Relaxed structures: HfCo4Ge6

Films of HfCo4Ge6 with (001) faces were cut to different thicknesses. Each has the bulk's composition, and bare surfaces. Indices refer to the conventional cell of the ordered crystal (I-42m). The in-plane lattice was held at the bulk's, and all atoms relaxed.

The (001) surface of HfCo4Ge6 (I-42m), 4.3 Å film, relaxed in r2SCAN:
11
Lattice="6.1419 0 0 0 6.1419 0 0 0 16.5362" pbc="T T F"
Ge 5.163 0.979 6.443
Ge 0.979 5.163 6.443
Co 1.123 1.123 7.718
Co 5.019 5.019 7.718
Ge 3.071 0 8.268
Ge 0 3.071 8.268
Hf 3.071 3.071 8.268
Co 5.019 1.123 8.818
Co 1.123 5.019 8.818
Ge 0.979 0.979 10.093
Ge 5.163 5.163 10.093

The (001) surface of HfCo4Ge6 (I-42m), 4.3 Å film, relaxed in PBEsol:
11
Lattice="6.1101 0 0 0 6.1101 0 0 0 16.5362" pbc="T T F"
Ge 5.101 1.009 6.458
Ge 1.009 5.101 6.458
Co 1.112 1.112 7.699
Co 4.998 4.998 7.699
Ge 3.055 0 8.268
Ge 0 3.055 8.268
Hf 3.055 3.055 8.268
Co 4.998 1.112 8.838
Co 1.112 4.998 8.838
Ge 1.009 1.009 10.078
Ge 5.101 5.101 10.078

The (001) surface of HfCo4Ge6 (I-42m), 8.5 Å film, relaxed in r2SCAN:
22
Lattice="6.1419 0 0 0 6.1419 0 0 0 20.7947" pbc="T T F"
Ge 5.141 1.001 6.355
Ge 1.001 5.141 6.355
Co 0.993 0.993 7.719
Co 5.149 5.149 7.719
Ge 3.071 0 7.958
Ge 0 3.071 7.958
Hf 3.071 3.071 8.324
Co 4.924 1.218 8.888
Co 1.218 4.924 8.888
Ge 0.986 0.986 10.004
Ge 5.156 5.156 10.004
Ge 4.057 2.085 10.791
Ge 2.085 4.057 10.791
Co 1.853 1.853 11.907
Co 4.289 4.289 11.907
Hf 0 0 12.471
Ge 3.071 0 12.837
Ge 0 3.071 12.837
Co 4.064 2.078 13.076
Co 2.078 4.064 13.076
Ge 2.07 2.07 14.439
Ge 4.072 4.072 14.439

The (001) surface of HfCo4Ge6 (I-42m), 8.5 Å film, relaxed in PBEsol:
22
Lattice="6.1101 0 0 0 6.1101 0 0 0 20.7947" pbc="T T F"
Ge 5.096 1.014 6.365
Ge 1.014 5.096 6.365
Co 0.993 0.993 7.709
Co 5.117 5.117 7.709
Ge 3.055 0 7.977
Ge 0 3.055 7.977
Hf 3.055 3.055 8.331
Co 4.913 1.197 8.895
Co 1.197 4.913 8.895
Ge 1.002 1.002 9.998
Ge 5.108 5.108 9.998
Ge 4.057 2.053 10.797
Ge 2.053 4.057 10.797
Co 1.858 1.858 11.899
Co 4.252 4.252 11.899
Hf 0 0 12.463
Ge 3.055 0 12.817
Ge 0 3.055 12.817
Co 4.048 2.062 13.086
Co 2.062 4.048 13.086
Ge 2.041 2.041 14.43
Ge 4.069 4.069 14.43
